Relaxed structures: Cd8S6SeTe

One point defect at a time was put into Cd8S6SeTe: S vacancy (site 6 of 6); Te-on-Cd antisite (site 4 of 8); Te interstitial. The perfect cell has 48 atoms. Its lattice was held, and the atoms relaxed.

Cd8S6SeTe (R3m), relaxed in HSE06:
{"group": "R3m", "cell": {"a": 4.24, "c": 83.315}, "sites": [["Cd", "3a", 0, 0, 0.1269], ["Cd", "3a", 0, 0, 0.2474], ["Cd", "3a", 0, 0, 0.3797], ["Cd", "3a", 0, 0, 0.5004], ["Cd", "3a", 0, 0, 0.6208], ["Cd", "3a", 0, 0, 0.7534], ["Cd", "3a", 0, 0, 0.8739], ["Cd", "3a", 0, 0, 0.9974], ["S", "3a", 0, 0, 0.0963], ["S", "3a", 0, 0, 0.2168], ["S", "3a", 0, 0, 0.4698], ["S", "3a", 0, 0, 0.5903], ["S", "3a", 0, 0, 0.7227], ["S", "3a", 0, 0, 0.8433], ["Se", "3a", 0, 0, 0.9658], ["Te", "3a", 0, 0, 0.3458]]}

Cd8S6SeTe (R3m), relaxed in r2SCAN+rVV10:
{"group": "R3m", "cell": {"a": 4.215, "c": 82.736}, "sites": [["Cd", "3a", 0, 0, 0.0027], ["Cd", "3a", 0, 0, 0.1262], ["Cd", "3a", 0, 0, 0.2465], ["Cd", "3a", 0, 0, 0.3793], ["Cd", "3a", 0, 0, 0.4996], ["Cd", "3a", 0, 0, 0.6202], ["Cd", "3a", 0, 0, 0.7527], ["Cd", "3a", 0, 0, 0.8731], ["S", "3a", 0, 0, 0.1568], ["S", "3a", 0, 0, 0.2772], ["S", "3a", 0, 0, 0.4099], ["S", "3a", 0, 0, 0.5303], ["S", "3a", 0, 0, 0.7834], ["S", "3a", 0, 0, 0.9037], ["Se", "3a", 0, 0, 0.0343], ["Te", "3a", 0, 0, 0.6541]]}

A neutral S vacancy (site 6 of 6) in Cd8S6SeTe (R3m), 48-atom cell, relaxed in HSE06:
47
Lattice="6.3601 -3.672 0 -6.3601 -3.672 0 2.12 -1.224 -27.7716" pbc="T T T"
Cd 4.35 -4.843 -27.699
Cd 2.129 -1.346 -27.699
Cd 0.196 -5.009 -27.598
Se 0.069 -4.936 -24.969
Se 4.305 -4.917 -25.038
Se 2.17 -1.27 -25.038
Cd 2.198 -6.165 -24.022
Cd 0.054 -2.468 -24.013
Cd 4.284 -2.485 -24.013
S 2.144 -6.134 -21.464
S 0.014 -2.455 -21.458
S 4.253 -2.457 -21.458
Cd 0.016 -7.348 -20.63
Cd -2.104 -3.681 -20.622
Cd 2.132 -3.684 -20.63
S -0.026 -7.326 -18.068
S -2.146 -3.657 -18.064
S 2.091 -3.659 -18.068
Cd -0.03 -4.879 -17.228
Cd 4.212 -4.878 -17.238
Cd 2.09 -1.208 -17.238
S -4.307 -4.855 -14.678
S -0.075 -4.853 -14.666
S 4.171 -4.859 -14.678
Cd 2.046 -6.077 -13.849
Cd -0.067 -2.398 -13.84
Cd 4.163 -2.415 -13.84
S 2.017 -6.061 -11.29
S -0.104 -2.354 -11.278
S 4.106 -2.405 -11.278
Cd -2.208 -3.621 -10.493
Cd -0.113 -7.235 -10.429
Cd 1.969 -3.629 -10.429
S -0.14 -7.178 -7.859
S -2.228 -3.61 -7.945
S 1.906 -3.634 -7.859
Cd -4.372 -4.801 -7.208
Cd 4.092 -4.829 -7.208
Cd -0.201 -4.78 -6.714
S 4.38 -4.876 -4.663
S 2.172 -1.356 -4.663
Cd -1.732 -5.887 -4.187
Cd -0.008 -2.9 -4.187
Cd -3.675 -2.774 -3.663
Te -1.993 -6.143 -1.276
Te 0.083 -2.546 -1.276
Te -4.127 -2.513 -0.957

A neutral S vacancy (site 6 of 6) in Cd8S6SeTe (R3m), 48-atom cell, relaxed in PBEsol:
47
Lattice="6.2902 -3.6316 0 -6.2902 -3.6316 0 2.0967 -1.2105 -27.5012" pbc="T T T"
Cd 4.293 -4.775 -27.442
Cd 2.088 -1.331 -27.442
Cd 0.22 -4.969 -27.338
Se 4.26 -4.861 -24.81
Se 2.146 -1.258 -24.81
Se 0.073 -4.884 -24.736
Cd 2.18 -6.101 -23.787
Cd 4.238 -2.458 -23.778
Cd 0.054 -2.441 -23.778
S 2.12 -6.066 -21.255
S 0.012 -2.427 -21.249
S 4.204 -2.428 -21.249
Cd 0.014 -7.266 -20.428
Cd -2.082 -3.64 -20.418
Cd 2.106 -3.643 -20.428
S -0.03 -7.242 -17.889
S -2.126 -3.615 -17.882
S 2.063 -3.616 -17.889
Cd -0.033 -4.823 -17.053
Cd 4.161 -4.821 -17.067
Cd 2.063 -1.193 -17.067
S -4.265 -4.799 -14.529
S -0.08 -4.796 -14.513
S 4.12 -4.802 -14.529
Cd 2.019 -6.008 -13.708
Cd -0.071 -2.368 -13.696
Cd 4.112 -2.386 -13.696
S 1.992 -5.992 -11.17
S 4.052 -2.378 -11.156
S -0.108 -2.32 -11.156
Cd -2.187 -3.58 -10.383
Cd -0.116 -7.149 -10.316
Cd 1.94 -3.588 -10.316
S -2.201 -3.572 -7.856
S -0.145 -7.083 -7.768
S 1.868 -3.596 -7.768
Cd 4.038 -4.773 -7.128
Cd -4.331 -4.742 -7.128
Cd -0.202 -4.726 -6.62
S 4.363 -4.817 -4.612
S 2.16 -1.37 -4.612
Cd -1.665 -5.796 -4.191
Cd -0.006 -2.924 -4.191
Cd -3.599 -2.764 -3.621
Te -1.977 -6.076 -1.315
Te 0.08 -2.513 -1.315
Te -4.074 -2.49 -0.936

A neutral S vacancy (site 6 of 6) in Cd8S6SeTe (R3m), 48-atom cell, relaxed in r2SCAN:
47
Lattice="6.3533 -3.6681 0 -6.3533 -3.6681 0 2.1178 -1.2227 -27.7156" pbc="T T T"
Cd 4.343 -4.827 -27.651
Cd 2.116 -1.348 -27.651
Cd 0.214 -5.014 -27.551
Se 4.301 -4.909 -24.994
Se 2.167 -1.27 -24.994
Se 0.072 -4.932 -24.923
Cd 2.199 -6.161 -23.975
Cd 0.053 -2.466 -23.966
Cd 4.279 -2.481 -23.966
S 2.141 -6.127 -21.419
S 0.013 -2.451 -21.412
S 4.247 -2.454 -21.412
Cd 0.015 -7.339 -20.589
Cd -2.102 -3.677 -20.579
Cd 2.128 -3.68 -20.589
S -0.028 -7.316 -18.028
S -2.145 -3.652 -18.022
S 2.086 -3.654 -18.028
Cd -0.032 -4.872 -17.188
Cd 4.205 -4.871 -17.202
Cd 2.086 -1.206 -17.202
S 4.163 -4.852 -14.644
S -4.306 -4.848 -14.644
S -0.079 -4.845 -14.627
Cd 2.041 -6.069 -13.818
Cd -0.07 -2.392 -13.806
Cd 4.155 -2.411 -13.806
S 2.015 -6.054 -11.259
S 4.094 -2.403 -11.246
S -0.107 -2.343 -11.246
Cd -2.205 -3.618 -10.468
Cd -0.116 -7.219 -10.4
Cd 1.959 -3.626 -10.4
S -2.218 -3.61 -7.921
S -0.144 -7.155 -7.833
S 1.889 -3.634 -7.833
Cd -4.372 -4.792 -7.198
Cd 4.082 -4.823 -7.198
Cd -0.201 -4.775 -6.658
S 4.39 -4.871 -4.655
S 2.177 -1.366 -4.655
Cd -1.7 -5.867 -4.213
Cd -0.004 -2.93 -4.213
Cd -3.655 -2.78 -3.653
Te -1.992 -6.139 -1.306
Te 0.085 -2.541 -1.306
Te -4.119 -2.513 -0.946

A neutral Te-on-Cd antisite (site 4 of 8) in Cd8S6SeTe (R3m), 48-atom cell, relaxed in HSE06:
48
Lattice="6.3601 -3.672 0 -6.3601 -3.672 0 2.12 -1.224 -27.7716" pbc="T T T"
Cd -0.007 -4.892 -27.601
Cd 4.232 -4.892 -27.583
Cd 2.112 -1.22 -27.583
Se -0.006 -4.892 -24.968
Se 4.233 -4.892 -24.951
Se 2.113 -1.22 -24.951
Cd -2.122 -6.113 -24.028
Cd 2.108 -6.113 -24.026
Cd -0.007 -2.45 -24.028
S -2.114 -6.112 -21.482
S 2.105 -6.111 -21.48
S -0.004 -2.458 -21.482
Cd -2.135 -3.663 -20.737
Cd 2.127 -3.663 -20.737
Cd 6.356 -3.683 -20.737
S 6.356 -3.851 -18.159
S -2.283 -3.578 -18.161
S 2.273 -3.579 -18.159
Te -0.005 -4.893 -18.045
Cd 4.235 -4.894 -17.05
Cd 2.115 -1.221 -17.05
S 4.236 -4.894 -14.576
S 2.117 -1.222 -14.576
S -0.001 -4.896 -14.541
Cd -2.054 -6.079 -13.785
Cd 2.049 -6.079 -13.78
Cd -0.003 -2.526 -13.785
S 2.137 -6.13 -11.234
S 4.219 -2.458 -11.237
S -0.002 -2.425 -11.237
Cd -0.003 -7.324 -10.485
Cd -2.104 -3.681 -10.485
Cd 2.101 -3.68 -10.485
S -0.004 -7.338 -7.934
S -2.12 -3.672 -7.934
S 2.113 -3.672 -7.934
Cd -0.004 -4.894 -7.172
Cd 4.236 -4.894 -7.185
Cd 2.116 -1.222 -7.185
S -0.005 -4.893 -4.622
S 4.235 -4.894 -4.632
S 2.116 -1.221 -4.632
Cd 2.117 -6.118 -3.867
Cd -0.004 -2.443 -3.867
Cd 4.234 -2.448 -3.867
Te 2.109 -6.114 -1.042
Te -0.003 -2.441 -1.043
Te 4.232 -2.449 -1.043

A neutral Te-on-Cd antisite (site 4 of 8) in Cd8S6SeTe (R3m), 48-atom cell, relaxed in PBEsol:
48
Lattice="6.2902 -3.6316 0 -6.2902 -3.6316 0 2.0967 -1.2105 -27.5012" pbc="T T T"
Cd -0.013 -4.835 -27.319
Cd 4.18 -4.835 -27.297
Cd 2.083 -1.203 -27.297
Se -0.008 -4.838 -24.725
Se 4.185 -4.838 -24.704
Se 2.089 -1.206 -24.704
Cd -2.099 -6.045 -23.771
Cd 2.083 -6.045 -23.77
Cd -0.008 -2.423 -23.771
S -2.097 -6.047 -21.258
S 2.086 -6.047 -21.257
S -0.006 -2.424 -21.258
Cd -2.104 -3.627 -20.52
Cd 2.093 -3.627 -20.52
Cd 6.285 -3.631 -20.52
S 6.286 -3.84 -17.97
S -2.284 -3.524 -17.97
S 2.275 -3.524 -17.97
Te -0.004 -4.84 -17.871
Cd 4.189 -4.84 -16.857
Cd 2.092 -1.208 -16.857
S 0 -4.843 -14.47
S 4.193 -4.843 -14.404
S 2.097 -1.211 -14.404
Cd -2.019 -6.009 -13.654
Cd 2.02 -6.009 -13.653
Cd 0 -2.511 -13.654
S 2.113 -6.062 -11.132
S 0 -2.402 -11.132
S 4.177 -2.431 -11.132
Cd 0 -7.245 -10.393
Cd -2.08 -3.641 -10.394
Cd 2.081 -3.641 -10.393
S -0.001 -7.26 -7.864
S -2.095 -3.633 -7.865
S 2.093 -3.633 -7.864
Cd -0.002 -4.841 -7.119
Cd 4.192 -4.842 -7.132
Cd 2.096 -1.21 -7.132
S -0.004 -4.84 -4.59
S 4.19 -4.841 -4.599
S 2.094 -1.208 -4.599
Cd 2.094 -6.052 -3.852
Cd -0.002 -2.417 -3.852
Cd 4.188 -2.421 -3.852
Te 2.079 -6.043 -1.05
Te -0.008 -2.41 -1.05
Te 4.18 -2.42 -1.05

A neutral Te-on-Cd antisite (site 4 of 8) in Cd8S6SeTe (R3m), 48-atom cell, relaxed in r2SCAN:
48
Lattice="6.3533 -3.6681 0 -6.3533 -3.6681 0 2.1178 -1.2227 -27.7156" pbc="T T T"
Cd -0.01 -4.885 -27.544
Cd 4.225 -4.885 -27.524
Cd 2.107 -1.217 -27.524
Se -0.008 -4.886 -24.917
Se 4.227 -4.886 -24.897
Se 2.109 -1.218 -24.897
Cd -2.121 -6.105 -23.975
Cd 2.104 -6.105 -23.975
Cd -0.009 -2.447 -23.975
S -2.114 -6.105 -21.433
S 2.103 -6.105 -21.433
S -0.006 -2.453 -21.433
Cd -2.131 -3.66 -20.694
Cd 2.121 -3.66 -20.695
Cd 6.348 -3.675 -20.695
S 6.351 -3.871 -18.119
S -2.295 -3.566 -18.119
S 2.292 -3.565 -18.119
Te -0.002 -4.89 -18.015
Cd 4.235 -4.891 -17
Cd 2.118 -1.223 -17
S -0.003 -4.889 -14.526
S 4.231 -4.888 -14.527
S 2.114 -1.22 -14.527
Cd -2.051 -6.07 -13.755
Cd 2.043 -6.071 -13.752
Cd -0.005 -2.525 -13.755
S 2.137 -6.125 -11.209
S 4.214 -2.457 -11.211
S -0.001 -2.421 -11.211
Cd -0.002 -7.314 -10.467
Cd -2.099 -3.679 -10.468
Cd 2.097 -3.678 -10.467
S -0.002 -7.331 -7.919
S -2.116 -3.669 -7.919
S 2.112 -3.669 -7.919
Cd -0.002 -4.89 -7.165
Cd 4.233 -4.89 -7.181
Cd 2.116 -1.221 -7.181
S -4.238 -4.889 -4.63
S -0.004 -4.889 -4.619
S 4.232 -4.89 -4.63
Cd 2.116 -6.113 -3.869
Cd -0.002 -2.441 -3.87
Cd 4.23 -2.446 -3.87
Te 2.104 -6.105 -1.048
Te -0.006 -2.437 -1.048
Te 4.225 -2.445 -1.048

A neutral Te interstitial in Cd8S6SeTe (R3m), 48-atom cell, relaxed in HSE06:
49
Lattice="6.3601 -3.672 0 -6.3601 -3.672 0 2.12 -1.224 -27.7716" pbc="T T T"
Te 1.454 -4.069 -27.556
Cd 3.881 -5.509 -27.404
Cd 7.78 -4.918 -27.403
Cd -0.999 -5.485 -27.308
Se 3.818 -5.204 -24.757
Se 1.653 -1.453 -24.757
Se -0.549 -5.225 -24.689
Cd 1.659 -6.364 -23.814
Cd 3.712 -2.764 -23.763
Cd -0.432 -2.743 -23.814
S 1.835 -6.286 -21.293
S -0.277 -2.63 -21.294
S 3.933 -2.637 -21.258
Cd 6.082 -3.848 -20.552
Cd 1.824 -3.854 -20.498
Cd -2.401 -3.843 -20.55
S -2.222 -3.742 -18.022
S 2.013 -3.744 -17.986
S 6.259 -3.744 -18.025
Cd -0.107 -4.971 -17.258
Cd 4.148 -4.965 -17.264
Cd 2.024 -1.285 -17.261
S -4.158 -4.859 -14.737
S 0.085 -4.865 -14.737
S 4.326 -4.855 -14.742
Cd -2.032 -6.076 -13.984
Cd 2.216 -6.08 -13.987
Cd 0.084 -2.413 -13.995
S -1.846 -5.969 -11.462
S 2.4 -5.975 -11.464
S 0.258 -2.311 -11.474
Cd 0.282 -7.204 -10.739
Cd -1.845 -3.525 -10.676
Cd 2.392 -3.517 -10.736
S 0.463 -7.124 -8.22
S 2.552 -3.4 -8.218
S -1.657 -3.417 -8.146
Cd 0.481 -4.692 -7.46
Cd 4.669 -4.599 -7.461
Cd -3.775 -4.64 -7.412
S 0.733 -4.635 -4.954
S 4.844 -4.41 -4.955
S -3.617 -4.548 -4.862
Cd 0.662 -2.078 -4.255
Cd 2.83 -5.762 -4.006
Cd -1.444 -5.702 -4.003
Te -1.131 -3.112 -2.406
Te 1.456 -6.548 -1.146
Te 3.549 -2.828 -1.146

A neutral Te interstitial in Cd8S6SeTe (R3m), 48-atom cell, relaxed in PBEsol:
49
Lattice="6.2902 -3.6316 0 -6.2902 -3.6316 0 2.0967 -1.2105 -27.5012" pbc="T T T"
Cd 3.788 -5.515 -27.166
Cd 7.611 -4.872 -27.166
Te 1.385 -4.053 -27.207
Cd -1.066 -5.469 -27.121
Se -0.624 -5.215 -24.505
Se 3.721 -5.196 -24.543
Se 1.564 -1.461 -24.542
Cd 1.564 -6.316 -23.594
Cd -0.484 -2.77 -23.595
Cd 3.594 -2.779 -23.549
S 1.771 -6.238 -21.1
S -0.313 -2.631 -21.101
S 3.845 -2.635 -21.069
Cd -2.421 -3.828 -20.365
Cd 5.97 -3.834 -20.367
Cd 1.761 -3.838 -20.296
S -2.212 -3.71 -17.858
S 6.176 -3.713 -17.861
S 1.977 -3.712 -17.808
Cd -0.124 -4.929 -17.091
Cd 4.089 -4.923 -17.096
Cd 1.985 -1.279 -17.092
S -4.096 -4.796 -14.592
S 0.1 -4.803 -14.593
S 4.295 -4.792 -14.597
Cd 0.098 -2.379 -13.85
Cd -1.996 -6.001 -13.84
Cd 2.207 -6.005 -13.843
S 0.298 -2.261 -11.352
S -1.782 -5.876 -11.34
S 2.418 -5.885 -11.343
Cd 0.321 -7.1 -10.62
Cd -1.783 -3.462 -10.551
Cd 2.408 -3.454 -10.617
S 0.52 -7.006 -8.123
S 2.589 -3.327 -8.12
S -1.576 -3.342 -8.043
Cd 0.539 -4.599 -7.361
Cd 4.684 -4.513 -7.362
Cd -3.676 -4.554 -7.314
S 0.8 -4.53 -4.875
S 4.874 -4.323 -4.875
S -3.502 -4.454 -4.794
Cd 0.73 -2.011 -4.164
Cd -1.352 -5.604 -3.913
Cd 2.868 -5.649 -3.914
Te -1.096 -3.065 -2.361
Te 1.353 -6.517 -1.233
Te 3.429 -2.85 -1.234

A neutral Te interstitial in Cd8S6SeTe (R3m), 48-atom cell, relaxed in r2SCAN:
49
Lattice="6.3533 -3.6681 0 -6.3533 -3.6681 0 2.1178 -1.2227 -27.7156" pbc="T T T"
Te 1.398 -4.096 -27.456
Cd 3.831 -5.554 -27.355
Cd 7.704 -4.927 -27.354
Cd -1.069 -5.52 -27.281
Se 3.786 -5.227 -24.709
Se 1.612 -1.462 -24.708
Se -0.6 -5.25 -24.649
Cd 1.614 -6.366 -23.766
Cd -0.461 -2.774 -23.766
Cd 3.656 -2.792 -23.712
S 1.813 -6.288 -21.248
S -0.294 -2.641 -21.249
S 3.906 -2.648 -21.211
Cd -2.421 -3.852 -20.513
Cd 6.054 -3.857 -20.516
Cd 1.799 -3.863 -20.447
S -2.226 -3.742 -17.986
S 6.247 -3.745 -17.99
S 2.004 -3.744 -17.938
Cd -0.117 -4.973 -17.223
Cd 4.138 -4.966 -17.23
Cd 2.014 -1.287 -17.226
S 0.093 -4.856 -14.704
S -4.146 -4.849 -14.704
S 4.33 -4.844 -14.71
Cd -2.024 -6.066 -13.955
Cd 2.221 -6.07 -13.96
Cd 0.09 -2.408 -13.968
S 2.422 -5.956 -11.438
S -1.821 -5.947 -11.435
S 0.279 -2.297 -11.449
Cd 0.303 -7.184 -10.722
Cd 2.41 -3.501 -10.718
Cd -1.823 -3.509 -10.647
S 0.501 -7.095 -8.205
S 2.587 -3.374 -8.202
S -1.616 -3.39 -8.12
Cd 0.518 -4.666 -7.446
Cd -3.737 -4.615 -7.394
Cd 4.701 -4.571 -7.447
S 0.801 -4.595 -4.942
S -3.559 -4.512 -4.854
S 4.903 -4.363 -4.943
Cd 0.714 -2.045 -4.241
Cd -1.38 -5.658 -3.976
Cd 2.892 -5.72 -3.978
Te -1.1 -3.092 -2.392
Te 1.383 -6.577 -1.188
Te 3.478 -2.867 -1.189

A neutral Te interstitial in Cd8S6SeTe (R3m), 48-atom cell, relaxed in r2SCAN+rVV10:
49
Lattice="6.3218 -3.6499 0 -6.3218 -3.6499 0 2.1073 -1.2166 -27.5787" pbc="T T T"
Te 1.361 -4.092 -27.281
Cd 3.787 -5.567 -27.241
Cd -1.11 -5.519 -27.175
Cd 7.619 -4.903 -27.24
Se 3.764 -5.215 -24.607
Se 1.59 -1.45 -24.606
Se -0.626 -5.24 -24.546
Cd 1.59 -6.328 -23.661
Cd -0.462 -2.778 -23.662
Cd 3.608 -2.795 -23.602
S 1.802 -6.255 -21.155
S -0.292 -2.631 -21.155
S 3.881 -2.638 -21.114
Cd -2.412 -3.835 -20.425
Cd 6.021 -3.84 -20.429
Cd 1.785 -3.847 -20.341
S -2.214 -3.722 -17.906
S 6.217 -3.725 -17.911
S 1.995 -3.725 -17.845
Cd -0.121 -4.951 -17.138
Cd 4.119 -4.943 -17.148
Cd 2.003 -1.278 -17.143
S -4.124 -4.823 -14.63
S 0.094 -4.832 -14.63
S 4.311 -4.819 -14.637
Cd -2.016 -6.035 -13.882
Cd 2.211 -6.039 -13.887
Cd 0.089 -2.397 -13.896
S -1.807 -5.914 -11.371
S 2.416 -5.924 -11.375
S 0.281 -2.283 -11.386
Cd 0.304 -7.147 -10.662
Cd 2.4 -3.482 -10.657
Cd -1.811 -3.491 -10.581
S 0.512 -7.052 -8.153
S -1.594 -3.365 -8.064
S 2.587 -3.349 -8.15
Cd 0.527 -4.637 -7.395
Cd 4.689 -4.543 -7.396
Cd -3.708 -4.585 -7.341
S 0.83 -4.546 -4.9
S 4.918 -4.325 -4.901
S -3.5 -4.466 -4.816
Cd 0.751 -2.012 -4.191
Cd 2.908 -5.664 -3.929
Cd -1.334 -5.617 -3.927
Te -1.076 -3.065 -2.358
Te 1.333 -6.573 -1.237
Te 3.414 -2.877 -1.237
